Relaxed structures from a DFT study of In on Ta's site in Ta3N5 (Cmcm)

They can include metastable forms and reference structures, such as a clean host or a free molecule. Learned potentials proposed many of the starting structures, and made any amorphous part.

A periodic cell (InN100Ta59, charge +4), relaxed in r2SCAN:
160
Lattice="5.8084 -5.1308 10.2984 5.8084 -5.1308 -10.2984 13.553 5.1308 0" pbc="T T T"
Ta 15.5 -1.374 -9.7
N 13.562 -1.951 -9.552
N 5.816 -4.664 -9.069
Ta 9.675 -3.102 -7.708
Ta 13.523 -3.127 -7.744
N 11.615 -2.419 -7.748
N 15.473 -2.448 -7.749
N 13.554 -4.657 -6.385
N 9.735 -4.636 -6.375
N 5.731 -4.719 -6.318
N 15.549 0.469 -6.347
Ta 19.352 -1.489 -6.074
N 9.695 -1.929 -5.951
N 21.324 -1.924 -5.965
N 13.538 -1.981 -5.942
N 17.39 -1.961 -5.937
Ta 9.699 -6.48 -5.76
Ta 15.451 -1.399 -5.809
Ta 7.761 -1.33 -5.782
Ta 11.614 -1.349 -5.783
In 5.94 -3.597 -4.566
Ta 13.548 -3.768 -4.547
Ta 9.731 -3.75 -4.54
Ta 17.427 -3.695 -4.529
Ta 15.252 1.361 -4.502
N 15.492 -3.176 -4.395
N 7.9 -3.058 -4.375
N 11.64 -3.111 -4.399
N 19.364 -2.851 -4.394
N 13.472 1.919 -4.41
N 9.697 -5.607 -3.93
N 13.538 -5.614 -3.927
N 11.571 -0.461 -3.937
N 15.253 -0.541 -3.926
N 7.744 -0.438 -3.939
N 17.307 0.362 -3.781
N 18.16 -0.338 -3.518
N 15.585 2.455 -2.749
N 11.616 -7.844 -2.582
Ta 9.691 -7.133 -2.576
Ta 13.549 -7.135 -2.577
N 13.541 -2.749 -2.568
N 17.391 -2.736 -2.554
N 5.724 -2.629 -2.638
N 9.713 -2.641 -2.551
Ta 7.795 -1.97 -2.593
Ta 11.628 -1.987 -2.581
N 11.625 2.5 -2.594
Ta 13.548 3.156 -2.578
N 21.301 -2.678 -2.548
Ta 15.433 -2.072 -2.548
Ta 3.883 -1.802 -2.457
Ta 19.354 -2.12 -2.371
N 19.416 -0.484 -1.289
N 9.685 -5.596 -1.234
N 13.534 -5.614 -1.213
N 17.383 -5.599 -1.219
N 21.333 -5.589 -1.224
N 11.673 -0.455 -1.245
N 15.55 -0.494 -1.249
N 3.875 -0.421 -1.185
N 7.752 -0.444 -1.246
N 9.702 -8.276 -0.758
N 13.552 -8.272 -0.756
N 3.869 -3.141 -0.759
N 7.722 -3.136 -0.821
N 11.608 -3.138 -0.754
N 9.693 1.991 -0.792
N 13.602 1.987 -0.822
N 15.462 -3.16 -0.725
N 19.36 -3.206 -0.746
Ta 11.631 1.395 -0.657
Ta 11.638 -8.863 -0.61
Ta 13.517 -3.769 -0.606
Ta 17.368 -3.781 -0.586
Ta 21.363 -3.759 -0.591
Ta 5.806 -3.727 -0.639
Ta 9.676 -3.735 -0.64
Ta 15.527 1.342 -0.62
Ta 7.746 1.409 -0.642
Ta 9.676 -6.463 0.602
Ta 13.534 -6.481 0.637
Ta 17.437 -6.492 0.634
Ta 11.627 -1.357 0.595
Ta 15.496 -1.384 0.62
Ta 7.736 -1.335 0.583
Ta 13.564 3.761 0.556
N 5.811 -1.983 0.728
N 9.671 -1.938 0.72
Ta 3.876 -1.358 0.675
Ta 19.38 -1.364 0.67
N 11.635 3.166 0.738
N 11.606 -7.109 0.776
N 15.479 -7.096 0.763
N 17.445 -1.962 0.764
N 21.305 -1.97 0.755
N 13.558 -1.949 0.757
N 15.496 3.173 0.763
N 21.321 -4.654 1.239
N 5.82 -4.639 1.181
N 9.67 -4.613 1.212
N 13.515 -4.636 1.237
N 17.417 -4.64 1.242
N 3.875 0.496 1.236
N 7.715 0.499 1.202
N 11.592 0.499 1.19
N 15.512 0.49 1.195
N 9.673 -7.554 2.547
Ta 9.683 -3.042 2.522
N 3.905 -2.437 2.549
Ta 11.546 1.978 2.535
Ta 15.564 2.005 2.545
N 13.552 2.676 2.523
Ta 11.612 -8.277 2.561
N 13.533 -7.575 2.587
Ta 21.327 -3.151 2.589
Ta 5.853 -3.107 2.562
Ta 13.539 -3.075 2.574
Ta 17.416 -3.083 2.584
N 7.747 -2.384 2.556
N 11.611 -2.382 2.559
N 15.492 -2.398 2.574
N 19.398 -2.407 2.578
N 5.873 -4.651 3.894
N 9.643 -4.568 3.872
N 13.564 -4.608 3.919
N 17.4 -4.616 3.919
N 11.6 0.505 3.921
N 15.487 0.532 3.923
Ta 9.681 -6.367 4.343
N 11.574 -7.034 4.355
N 5.814 -1.998 4.381
N 9.681 -2.002 4.416
N 13.544 -1.924 4.373
N 17.434 -1.916 4.382
N 21.367 -2.056 4.497
Ta 7.748 -1.368 4.53
Ta 11.619 -1.333 4.541
Ta 15.476 -1.318 4.531
Ta 19.375 -1.345 4.499
Ta 17.33 -3.76 5.751
Ta 5.812 -3.748 5.766
Ta 9.677 -3.736 5.794
Ta 13.531 -3.728 5.757
Ta 15.48 1.443 5.763
N 3.859 -3.151 5.906
N 7.742 -3.17 5.915
N 11.605 -3.141 5.914
N 15.459 -3.094 5.902
N 9.693 -5.705 6.256
N 19.356 -0.492 6.336
N 11.678 -0.433 6.372
N 15.413 -0.411 6.369
N 9.676 -2.706 7.717
N 13.546 -2.65 7.723
Ta 11.621 -1.978 7.715
Ta 15.479 -1.961 7.712
N 19.394 -0.461 9.046
N 11.617 -3.128 9.533
Ta 9.687 -3.662 9.733

A periodic cell (InN100Ta59, charge -1, atomic moments summing to 0.7 μB), relaxed in r2SCAN:
160
Lattice="5.8084 -5.1308 10.2984 5.8084 -5.1308 -10.2984 13.553 5.1308 0" pbc="T T T"
Ta 15.486 -1.366 -9.685
N 13.552 -1.968 -9.545
N 5.801 -4.651 -9.067
Ta 9.681 -3.11 -7.729
Ta 13.547 -3.114 -7.73
N 11.619 -2.425 -7.734
N 15.481 -2.431 -7.736
N 5.806 -4.732 -6.575
N 9.681 -4.648 -6.381
N 13.545 -4.65 -6.379
N 15.484 0.483 -6.385
N 9.692 -1.962 -5.928
N 13.558 -1.971 -5.918
N 17.414 -2.004 -5.927
N 21.307 -2.003 -5.93
Ta 9.676 -6.498 -5.772
Ta 7.75 -1.388 -5.76
Ta 11.624 -1.369 -5.771
Ta 15.492 -1.367 -5.774
Ta 19.361 -1.433 -5.788
Ta 9.681 -3.758 -4.535
Ta 13.551 -3.764 -4.537
Ta 17.418 -3.782 -4.543
Ta 15.489 1.373 -4.539
In 5.807 -3.754 -4.422
N 15.484 -3.165 -4.395
N 19.362 -3.23 -4.417
N 3.788 -3.092 -4.37
N 7.826 -3.092 -4.371
N 11.625 -3.148 -4.392
N 13.546 1.984 -4.388
N 19.364 -0.628 -3.997
N 9.664 -5.619 -3.93
N 13.545 -5.616 -3.928
N 7.766 -0.472 -3.915
N 11.628 -0.481 -3.928
N 15.509 -0.488 -3.933
N 11.615 -7.84 -2.567
Ta 13.557 -7.151 -2.578
Ta 9.678 -7.15 -2.583
N 9.71 -2.7 -2.554
N 13.563 -2.709 -2.576
N 17.425 -2.722 -2.589
N 21.3 -2.72 -2.589
Ta 3.849 -2.006 -2.566
Ta 7.773 -2.008 -2.568
Ta 11.631 -2.019 -2.578
Ta 15.498 -2.021 -2.588
Ta 19.363 -2.023 -2.614
N 11.612 2.416 -2.573
N 15.46 2.429 -2.551
Ta 13.547 3.115 -2.575
N 5.808 -2.594 -2.464
N 19.359 -0.473 -1.255
N 9.679 -5.613 -1.235
N 13.56 -5.614 -1.234
N 17.43 -5.618 -1.234
N 21.299 -5.616 -1.234
N 3.841 -0.475 -1.218
N 7.78 -0.476 -1.218
N 11.626 -0.488 -1.231
N 15.484 -0.486 -1.236
N 9.676 -8.292 -0.764
N 13.55 -8.291 -0.762
N 3.857 -3.163 -0.75
N 7.758 -3.163 -0.752
N 11.63 -3.163 -0.756
N 15.495 -3.161 -0.766
N 19.36 -3.161 -0.77
N 9.679 1.971 -0.761
Ta 5.808 -3.745 -0.651
N 13.54 1.974 -0.748
Ta 11.611 -8.889 -0.622
Ta 9.689 -3.763 -0.624
Ta 13.561 -3.765 -0.624
Ta 17.43 -3.764 -0.633
Ta 21.292 -3.761 -0.632
Ta 7.746 1.371 -0.618
Ta 11.611 1.361 -0.621
Ta 15.481 1.364 -0.625
Ta 9.67 -6.501 0.611
Ta 13.557 -6.502 0.614
Ta 17.427 -6.499 0.611
Ta 3.869 -1.368 0.618
Ta 7.751 -1.371 0.617
Ta 11.62 -1.38 0.613
Ta 15.49 -1.377 0.608
Ta 19.357 -1.351 0.596
Ta 13.548 3.748 0.618
N 11.614 -7.097 0.742
N 17.427 -1.972 0.747
N 21.287 -1.967 0.742
N 15.493 -7.099 0.75
N 5.81 -1.963 0.75
N 9.687 -1.973 0.761
N 13.557 -1.975 0.759
N 11.609 3.158 0.762
N 15.485 3.159 0.763
N 9.68 -4.654 1.221
N 13.56 -4.652 1.22
N 5.805 -4.644 1.22
N 17.429 -4.649 1.217
N 21.289 -4.646 1.216
N 3.875 0.485 1.226
N 7.738 0.483 1.226
N 11.602 0.472 1.218
N 15.49 0.471 1.217
Ta 11.61 -8.209 2.565
N 9.661 -7.541 2.559
N 13.565 -7.542 2.561
Ta 5.804 -3.118 2.559
Ta 9.676 -3.122 2.572
Ta 13.552 -3.123 2.574
Ta 17.426 -3.115 2.563
Ta 21.286 -3.109 2.563
N 3.876 -2.434 2.562
N 7.743 -2.435 2.568
N 11.617 -2.445 2.57
N 15.49 -2.44 2.566
N 19.355 -2.422 2.56
Ta 11.599 2 2.565
Ta 15.493 2 2.562
N 13.548 2.645 2.55
N 9.682 -4.652 3.923
N 13.546 -4.653 3.922
N 5.804 -4.649 3.921
N 17.434 -4.649 3.917
N 11.595 0.462 3.912
N 15.51 0.463 3.912
N 11.613 -7.099 4.34
N 5.803 -1.969 4.38
N 9.674 -1.969 4.378
N 13.553 -1.968 4.379
N 17.425 -1.977 4.377
N 21.282 -1.965 4.368
Ta 9.668 -6.518 4.539
Ta 7.737 -1.371 4.525
Ta 11.611 -1.383 4.523
Ta 15.49 -1.382 4.523
Ta 19.354 -1.37 4.528
Ta 5.809 -3.762 5.758
Ta 9.677 -3.77 5.757
Ta 13.554 -3.772 5.757
Ta 17.429 -3.763 5.761
Ta 15.499 1.35 5.756
N 3.88 -3.163 5.906
N 7.742 -3.157 5.906
N 11.615 -3.172 5.907
N 15.491 -3.168 5.904
N 9.653 -5.602 6.383
N 11.6 -0.499 6.367
N 15.51 -0.497 6.367
N 19.359 -0.48 6.374
N 9.678 -2.699 7.722
N 13.555 -2.7 7.721
Ta 11.619 -2.027 7.718
Ta 15.492 -2.025 7.719
N 19.355 -0.483 9.078
N 11.616 -3.166 9.533
Ta 9.677 -3.758 9.681

A periodic cell (InN100Ta59, charge +1, atomic moments summing to 0.7 μB), relaxed in r2SCAN:
160
Lattice="5.8084 -5.1308 10.2984 5.8084 -5.1308 -10.2984 13.553 5.1308 0" pbc="T T T"
Ta 15.479 -1.377 -9.696
N 13.543 -1.967 -9.556
N 5.816 -4.654 -9.095
N 15.452 -2.448 -7.762
Ta 9.679 -3.119 -7.725
Ta 13.522 -3.127 -7.736
N 11.613 -2.42 -7.74
N 5.806 -4.888 -6.574
N 9.678 -4.652 -6.382
N 13.545 -4.651 -6.384
N 15.473 0.484 -6.395
N 17.377 -2.035 -5.976
N 21.347 -2.039 -5.98
Ta 19.359 -1.749 -6.017
N 9.693 -1.959 -5.939
N 13.553 -1.974 -5.924
Ta 9.693 -6.505 -5.778
Ta 7.751 -1.386 -5.76
Ta 11.619 -1.361 -5.777
Ta 15.474 -1.373 -5.788
N 5.821 -5.102 -5.253
Ta 15.47 1.371 -4.55
Ta 9.697 -3.757 -4.54
Ta 13.546 -3.766 -4.543
Ta 17.4 -3.763 -4.54
N 15.49 -3.174 -4.399
N 11.631 -3.143 -4.4
N 19.366 -3.03 -4.369
N 13.539 1.994 -4.399
N 3.732 -3.052 -4.335
N 7.88 -3.05 -4.332
In 5.806 -3.435 -4.197
N 9.675 -5.627 -3.942
N 13.545 -5.616 -3.937
N 11.628 -0.475 -3.938
N 15.504 -0.494 -3.949
N 7.75 -0.449 -3.922
N 11.623 -7.841 -2.592
Ta 9.703 -7.143 -2.582
Ta 13.56 -7.147 -2.588
N 13.566 -2.72 -2.583
N 17.409 -2.709 -2.569
N 21.323 -2.706 -2.568
Ta 11.648 -2.005 -2.584
Ta 15.483 -2.014 -2.591
N 11.602 2.411 -2.58
Ta 13.525 3.119 -2.575
N 9.746 -2.69 -2.531
Ta 3.776 -1.949 -2.539
Ta 7.851 -1.949 -2.538
N 15.426 2.438 -2.528
N 5.81 -2.423 -2.366
Ta 19.367 -2.16 -2.381
N 19.363 -0.474 -1.394
N 9.697 -5.622 -1.231
N 13.55 -5.621 -1.235
N 17.395 -5.623 -1.236
N 21.327 -5.614 -1.244
N 3.759 -0.454 -1.21
N 7.875 -0.455 -1.205
N 11.644 -0.49 -1.239
N 15.459 -0.495 -1.244
N 9.708 -8.302 -0.763
N 13.552 -8.28 -0.767
N 3.85 -3.172 -0.77
N 7.773 -3.167 -0.767
N 11.636 -3.162 -0.752
N 15.476 -3.172 -0.764
N 19.366 -3.219 -0.762
N 9.675 1.99 -0.767
Ta 5.809 -3.709 -0.669
Ta 15.469 1.359 -0.65
N 13.528 1.961 -0.745
Ta 11.638 -8.905 -0.634
Ta 9.699 -3.769 -0.625
Ta 13.543 -3.78 -0.624
Ta 17.36 -3.795 -0.614
Ta 21.376 -3.787 -0.615
Ta 7.748 1.391 -0.615
Ta 11.605 1.359 -0.646
Ta 9.679 -6.493 0.621
Ta 13.557 -6.502 0.617
Ta 17.419 -6.514 0.613
Ta 3.875 -1.364 0.613
Ta 7.763 -1.373 0.62
Ta 11.62 -1.403 0.6
Ta 15.487 -1.396 0.598
Ta 19.361 -1.371 0.639
Ta 13.547 3.745 0.608
N 15.486 -7.109 0.75
N 5.82 -1.99 0.71
N 17.43 -1.979 0.721
N 21.294 -1.969 0.722
N 15.493 3.159 0.749
N 11.618 -7.104 0.759
N 9.689 -1.987 0.759
N 13.557 -1.976 0.758
N 11.603 3.16 0.752
N 5.816 -4.659 1.163
N 9.69 -4.657 1.225
N 13.556 -4.655 1.218
N 17.408 -4.657 1.217
N 21.309 -4.653 1.212
N 15.54 0.449 1.198
N 3.914 0.481 1.225
N 7.699 0.481 1.223
N 11.54 0.452 1.194
N 13.551 2.523 2.443
Ta 11.616 -8.225 2.53
N 3.91 -2.452 2.527
N 19.356 -2.397 2.517
Ta 11.525 1.95 2.502
Ta 15.573 1.952 2.499
N 9.668 -7.56 2.551
N 13.56 -7.562 2.56
Ta 5.832 -3.13 2.551
Ta 9.689 -3.124 2.576
Ta 13.554 -3.126 2.574
Ta 17.418 -3.113 2.559
Ta 21.296 -3.111 2.557
N 7.75 -2.432 2.555
N 11.622 -2.445 2.568
N 15.495 -2.436 2.557
N 9.677 -4.652 3.918
N 13.559 -4.652 3.918
N 5.816 -4.649 3.897
N 17.437 -4.641 3.905
N 11.6 0.468 3.921
N 15.516 0.467 3.92
N 11.612 -7.14 4.337
N 21.279 -1.964 4.343
N 5.81 -1.978 4.356
N 9.68 -1.957 4.369
N 13.557 -1.959 4.365
N 17.429 -1.972 4.362
Ta 9.668 -6.518 4.536
Ta 7.748 -1.369 4.521
Ta 11.621 -1.377 4.522
Ta 15.488 -1.376 4.521
Ta 19.356 -1.364 4.528
Ta 5.821 -3.763 5.747
Ta 9.682 -3.757 5.747
Ta 13.555 -3.757 5.747
Ta 17.425 -3.759 5.75
Ta 15.522 1.369 5.757
N 3.879 -3.173 5.903
N 7.745 -3.157 5.892
N 11.617 -3.152 5.896
N 15.491 -3.153 5.897
N 9.672 -5.582 6.373
N 11.648 -0.475 6.372
N 15.464 -0.475 6.368
N 19.355 -0.477 6.36
N 9.678 -2.694 7.716
N 13.551 -2.692 7.716
Ta 11.617 -2.024 7.707
Ta 15.48 -2.021 7.708
N 19.355 -0.493 9.064
N 11.615 -3.163 9.523
Ta 9.676 -3.737 9.685

A periodic cell (InN100Ta59, charge +3, atomic moments summing to 0.6 μB), relaxed in r2SCAN:
160
Lattice="5.8084 -5.1308 10.2984 5.8084 -5.1308 -10.2984 13.553 5.1308 0" pbc="T T T"
Ta 15.503 -1.365 -9.693
N 13.564 -1.951 -9.544
N 5.813 -4.657 -9.077
Ta 9.678 -3.102 -7.7
Ta 13.529 -3.121 -7.738
N 15.478 -2.451 -7.747
N 11.614 -2.423 -7.741
N 13.556 -4.662 -6.381
N 9.728 -4.638 -6.368
N 5.764 -4.711 -6.348
N 15.595 0.472 -6.33
Ta 19.349 -1.472 -6.049
N 13.536 -1.99 -5.943
N 17.393 -1.968 -5.929
N 9.696 -1.936 -5.936
N 21.32 -1.929 -5.943
Ta 11.619 -1.355 -5.773
Ta 15.452 -1.393 -5.784
Ta 7.76 -1.336 -5.769
Ta 9.697 -6.482 -5.75
In 5.896 -3.607 -4.554
Ta 13.55 -3.773 -4.545
Ta 9.719 -3.748 -4.532
Ta 17.428 -3.715 -4.521
Ta 15.32 1.327 -4.456
N 15.493 -3.181 -4.398
N 7.878 -3.073 -4.363
N 11.641 -3.121 -4.39
N 19.354 -2.89 -4.393
N 13.518 1.907 -4.39
N 9.692 -5.606 -3.922
N 13.543 -5.617 -3.92
N 15.182 -0.558 -3.938
N 11.585 -0.466 -3.928
N 7.763 -0.441 -3.928
N 17.487 0.465 -3.743
N 18.262 -0.398 -3.527
N 15.598 2.461 -2.716
N 11.614 -7.838 -2.577
Ta 9.676 -7.134 -2.571
Ta 13.55 -7.139 -2.57
N 13.551 -2.754 -2.561
N 21.281 -2.664 -2.553
N 5.752 -2.601 -2.593
Ta 15.438 -2.057 -2.566
Ta 7.796 -1.971 -2.581
Ta 11.635 -1.994 -2.576
N 11.639 2.496 -2.588
Ta 13.569 3.148 -2.576
N 17.38 -2.807 -2.544
N 9.719 -2.65 -2.546
Ta 19.31 -2.071 -2.418
Ta 3.903 -1.805 -2.439
N 19.428 -0.464 -1.268
N 9.685 -5.594 -1.23
N 13.542 -5.613 -1.209
N 17.394 -5.607 -1.21
N 21.325 -5.585 -1.219
N 11.677 -0.457 -1.238
N 15.565 -0.492 -1.244
N 3.879 -0.421 -1.173
N 7.764 -0.445 -1.234
N 9.69 -8.278 -0.76
N 13.552 -8.275 -0.753
N 19.352 -3.168 -0.759
N 7.739 -3.131 -0.797
N 9.702 1.99 -0.783
N 13.61 1.985 -0.811
N 15.47 -3.152 -0.715
N 3.879 -3.133 -0.737
N 11.619 -3.137 -0.746
Ta 11.631 -8.861 -0.612
Ta 13.534 -3.766 -0.601
Ta 17.378 -3.775 -0.595
Ta 5.82 -3.721 -0.628
Ta 9.688 -3.737 -0.63
Ta 21.335 -3.745 -0.597
Ta 15.538 1.344 -0.615
Ta 7.755 1.407 -0.631
Ta 11.641 1.394 -0.647
Ta 9.678 -6.467 0.605
Ta 13.534 -6.48 0.642
Ta 17.439 -6.485 0.641
Ta 11.638 -1.354 0.603
Ta 15.507 -1.384 0.622
Ta 7.746 -1.336 0.596
Ta 13.568 3.768 0.562
N 9.683 -1.936 0.736
Ta 3.878 -1.359 0.69
Ta 19.387 -1.36 0.66
N 11.639 3.17 0.746
N 11.608 -7.107 0.768
N 15.481 -7.095 0.767
N 5.818 -1.97 0.75
N 17.451 -1.965 0.776
N 21.308 -1.968 0.763
N 13.566 -1.949 0.769
N 15.498 3.176 0.775
N 5.822 -4.635 1.198
N 9.682 -4.616 1.221
N 13.526 -4.636 1.245
N 21.305 -4.647 1.24
N 3.873 0.498 1.245
N 7.727 0.499 1.211
N 11.607 0.501 1.198
N 15.514 0.491 1.204
N 17.425 -4.642 1.253
Ta 9.691 -3.047 2.532
Ta 11.55 1.986 2.549
N 13.555 2.69 2.542
Ta 11.618 -8.28 2.57
N 13.537 -7.568 2.589
N 9.68 -7.55 2.55
Ta 21.334 -3.153 2.606
Ta 5.854 -3.111 2.572
Ta 13.553 -3.079 2.584
Ta 17.431 -3.088 2.592
N 3.902 -2.439 2.564
N 7.753 -2.391 2.568
N 11.621 -2.388 2.57
N 15.504 -2.402 2.585
N 19.407 -2.41 2.587
Ta 15.556 2.004 2.559
N 5.881 -4.655 3.909
N 9.644 -4.571 3.884
N 13.57 -4.612 3.928
N 17.421 -4.622 3.93
N 11.603 0.495 3.919
N 15.488 0.527 3.931
N 11.582 -7.027 4.359
Ta 9.688 -6.371 4.353
N 5.815 -1.997 4.394
N 9.688 -2.005 4.425
N 13.557 -1.929 4.386
N 17.451 -1.926 4.398
N 21.377 -2.052 4.499
Ta 7.751 -1.373 4.538
Ta 19.4 -1.357 4.512
Ta 11.627 -1.34 4.544
Ta 15.495 -1.325 4.539
Ta 5.813 -3.752 5.774
Ta 17.366 -3.759 5.763
Ta 9.685 -3.74 5.805
Ta 13.549 -3.73 5.765
Ta 15.474 1.439 5.779
N 3.858 -3.156 5.917
N 7.746 -3.174 5.924
N 11.616 -3.153 5.921
N 15.48 -3.103 5.912
N 9.704 -5.707 6.268
N 19.364 -0.494 6.349
N 11.678 -0.452 6.376
N 15.431 -0.419 6.377
N 9.681 -2.708 7.725
N 13.557 -2.654 7.729
Ta 11.629 -1.988 7.724
Ta 15.493 -1.967 7.721
N 19.401 -0.463 9.05
N 11.623 -3.139 9.539
Ta 9.689 -3.663 9.742

A periodic cell (InN50Ta29, charge +4), relaxed in HSE06:
80
Lattice="0 -10.2616 0 0 0 10.2984 -9.6807 -5.1308 0" pbc="T T T"
Ta -7.732 -11.62 0.601
Ta -3.877 -11.628 0.597
Ta -9.611 -6.49 0.612
Ta -5.745 -6.48 0.604
N -5.813 -12.239 0.743
N -7.686 -7.104 0.748
Ta -1.933 -6.513 0.673
N -1.901 -1.97 0.72
N -9.665 -12.266 0.763
N -3.839 -7.115 0.776
N -9.657 -14.917 1.184
N -7.673 -9.772 1.206
N -3.839 -9.783 1.211
N -5.834 -4.647 1.201
N -1.994 -4.637 1.221
Ta -7.615 -8.254 2.541
N -9.653 -7.544 2.5
N -1.913 -7.542 2.546
Ta -5.829 -3.113 2.545
Ta -2.01 -3.09 2.511
N -3.874 -2.424 2.528
Ta -9.664 -13.402 2.555
N -7.755 -12.702 2.572
Ta -3.816 -8.288 2.61
N -5.728 -7.589 2.583
N -7.715 -9.731 3.931
N -5.695 -4.645 3.904
N -1.894 -4.557 3.89
N -0.048 -9.854 3.974
N -3.774 -9.789 3.959
Ta -9.647 -6.614 4.208
N -5.79 -12.229 4.318
N -7.688 -7.053 4.323
N -0.02 -7.04 4.332
Ta -1.899 -6.34 4.38
N -1.944 -2.007 4.375
Ta -7.715 -11.592 4.512
Ta -3.887 -11.644 4.502
N -3.773 -7.184 4.482
Ta -5.753 -6.465 4.503
In -9.495 -13.843 5.704
Ta -7.819 -8.84 5.741
Ta -5.748 -3.759 5.738
Ta -4.106 -8.899 5.801
Ta -1.916 -3.669 5.795
N -7.552 -13.279 5.913
N -5.88 -8.324 5.898
N -9.671 -7.973 5.909
N -3.827 -3.15 5.918
N -1.875 -5.66 6.262
N -5.813 -5.625 6.331
N -4.119 -10.793 6.357
N -7.866 -10.674 6.35
N -2.004 -9.887 6.542
N -1.191 -10.583 6.796
N -3.754 -7.794 7.537
Ta -3.912 -12.291 7.74
Ta -7.705 -12.218 7.701
N -7.695 -7.771 7.747
N -0.062 -7.767 7.657
Ta -5.767 -7.084 7.741
N -1.936 -2.743 7.744
N -5.792 -12.949 7.755
Ta -1.895 -6.919 7.83
Ta -9.635 -7.237 7.93
N -9.599 -5.609 9.014
N -7.671 -10.72 9.07
N -3.787 -10.742 9.065
N -5.746 -5.599 9.071
N -1.881 -5.558 9.118
N -7.766 -13.378 9.484
N -9.632 -8.317 9.538
N -5.713 -8.276 9.489
N -1.916 -8.242 9.542
N -3.883 -3.156 9.558
Ta -9.672 -13.972 9.674
Ta -7.621 -8.887 9.676
Ta -3.804 -8.904 9.714
Ta -5.83 -3.731 9.676
Ta -1.981 -3.693 9.729

A periodic cell (InN50Ta29, charge +3, net moment 1 μB), relaxed in HSE06:
80
Lattice="0 -10.2616 0 0 0 10.2984 -9.6807 -5.1308 0" pbc="T T T"
Ta -7.737 -11.61 0.6
Ta -3.879 -11.627 0.596
Ta -9.616 -6.48 0.586
Ta -5.75 -6.481 0.6
N -7.696 -7.094 0.747
Ta -1.933 -6.509 0.678
N -1.905 -1.966 0.726
N -9.666 -12.244 0.758
N -5.814 -12.235 0.751
N -3.847 -7.114 0.778
N -9.665 -14.906 1.171
N -7.696 -9.758 1.2
N -3.858 -9.78 1.21
N -5.828 -4.647 1.204
N -1.984 -4.636 1.227
Ta -7.631 -8.254 2.547
N -1.915 -7.551 2.547
N -9.651 -7.522 2.513
Ta -2.005 -3.084 2.514
N -3.878 -2.429 2.534
Ta -9.661 -13.415 2.558
N -7.755 -12.701 2.569
Ta -3.824 -8.295 2.617
N -5.739 -7.595 2.586
Ta -5.833 -3.116 2.55
N -0.001 -9.851 3.928
N -7.723 -9.736 3.928
N -5.713 -4.657 3.909
N -1.9 -4.569 3.883
N -3.756 -9.79 3.97
Ta -9.651 -6.6 4.234
N -5.8 -12.239 4.325
N -7.689 -7.065 4.346
N -0.019 -7.037 4.335
Ta -1.901 -6.351 4.383
N -1.946 -2.017 4.375
Ta -7.722 -11.597 4.518
Ta -3.888 -11.643 4.514
N -3.776 -7.183 4.478
Ta -5.744 -6.482 4.509
In -9.556 -13.864 5.718
Ta -7.808 -8.839 5.75
Ta -5.767 -3.758 5.742
Ta -4.053 -8.92 5.839
Ta -1.922 -3.696 5.792
N -7.586 -13.302 5.922
N -5.853 -8.348 5.914
N -3.833 -3.155 5.907
N -0.001 -2.891 5.905
N -4.152 -10.807 6.348
N -1.886 -5.679 6.266
N -5.816 -5.627 6.333
N -7.83 -10.68 6.351
N -1.823 -9.788 6.524
N -1.066 -10.643 6.741
N -3.761 -7.797 7.569
N -5.785 -12.957 7.749
Ta -3.904 -12.283 7.722
Ta -7.704 -12.214 7.707
N -7.72 -7.757 7.732
N -0.039 -7.719 7.7
Ta -5.779 -7.095 7.733
N -1.954 -2.817 7.748
Ta -1.89 -6.931 7.843
Ta -0.01 -2.049 7.863
N -9.597 -5.582 9.015
N -7.682 -10.706 9.072
N -3.795 -10.742 9.066
N -5.749 -5.6 9.069
N -1.891 -5.562 9.122
N -7.749 -13.371 9.495
N -9.65 -8.275 9.513
N -5.733 -8.276 9.488
N -1.922 -8.245 9.553
N -3.882 -3.145 9.565
Ta -9.667 -13.955 9.665
Ta -7.656 -8.865 9.662
Ta -3.814 -8.901 9.703
Ta -5.82 -3.734 9.677
Ta -1.974 -3.686 9.721

A periodic cell (InN50Ta29, charge +2), relaxed in HSE06:
80
Lattice="0 -10.2616 0 0 0 10.2984 -9.6807 -5.1308 0" pbc="T T T"
Ta -7.73 -11.602 0.598
Ta -3.878 -11.624 0.591
Ta -9.618 -6.475 0.567
Ta -5.751 -6.488 0.588
N -7.701 -7.091 0.738
Ta -1.925 -6.511 0.685
N -1.905 -1.966 0.737
N -9.658 -12.227 0.763
N -5.808 -12.229 0.756
N -3.847 -7.116 0.782
N -9.652 -14.9 1.173
N -3.86 -9.78 1.213
N -7.709 -9.749 1.192
N -5.822 -4.655 1.203
N -1.958 -4.638 1.234
Ta -7.634 -8.261 2.55
N -1.909 -7.562 2.549
N -9.646 -7.516 2.517
Ta -5.833 -3.126 2.549
Ta -1.998 -3.085 2.521
N -3.875 -2.44 2.533
Ta -9.647 -13.417 2.566
N -7.746 -12.707 2.562
Ta -3.819 -8.3 2.621
N -5.739 -7.609 2.588
N -9.665 -14.984 3.915
N -7.723 -9.736 3.93
N -5.726 -4.669 3.912
N -1.908 -4.588 3.883
N -3.697 -9.8 3.986
Ta -9.642 -6.594 4.242
N -5.809 -12.248 4.318
N -0.005 -7.033 4.33
N -7.683 -7.076 4.361
Ta -1.892 -6.369 4.396
N -1.942 -2.025 4.368
Ta -3.895 -11.661 4.515
Ta -7.729 -11.594 4.529
N -3.776 -7.181 4.464
Ta -5.729 -6.5 4.525
In -9.608 -13.895 5.746
Ta -5.793 -3.763 5.738
Ta -7.758 -8.822 5.77
Ta -1.922 -3.702 5.78
N -7.614 -13.321 5.927
Ta -3.93 -8.961 5.866
N -5.805 -8.35 5.94
N -3.838 -3.164 5.896
N -0.005 -2.885 5.9
N -4.21 -10.835 6.335
N -1.876 -5.678 6.272
N -5.808 -5.627 6.342
N -7.797 -10.678 6.351
N -1.886 -9.689 6.464
N -1.135 -10.594 6.727
N -3.745 -7.795 7.611
N -5.783 -12.972 7.748
Ta -3.908 -12.289 7.702
Ta -7.702 -12.216 7.708
N -7.739 -7.745 7.724
N -0.02 -7.697 7.736
Ta -5.784 -7.12 7.712
N -1.967 -2.865 7.753
Ta -0.088 -1.99 7.802
Ta -1.879 -6.933 7.853
N -9.641 -5.556 9.016
N -7.694 -10.699 9.07
N -3.796 -10.742 9.06
N -5.751 -5.604 9.069
N -1.904 -5.564 9.13
N -7.736 -13.368 9.504
N -5.743 -8.281 9.482
N -9.665 -8.236 9.487
Ta -7.685 -8.843 9.638
N -1.918 -8.243 9.567
N -3.878 -3.14 9.568
Ta -9.661 -13.942 9.667
Ta -3.815 -8.898 9.693
Ta -5.813 -3.743 9.675
Ta -1.965 -3.683 9.723
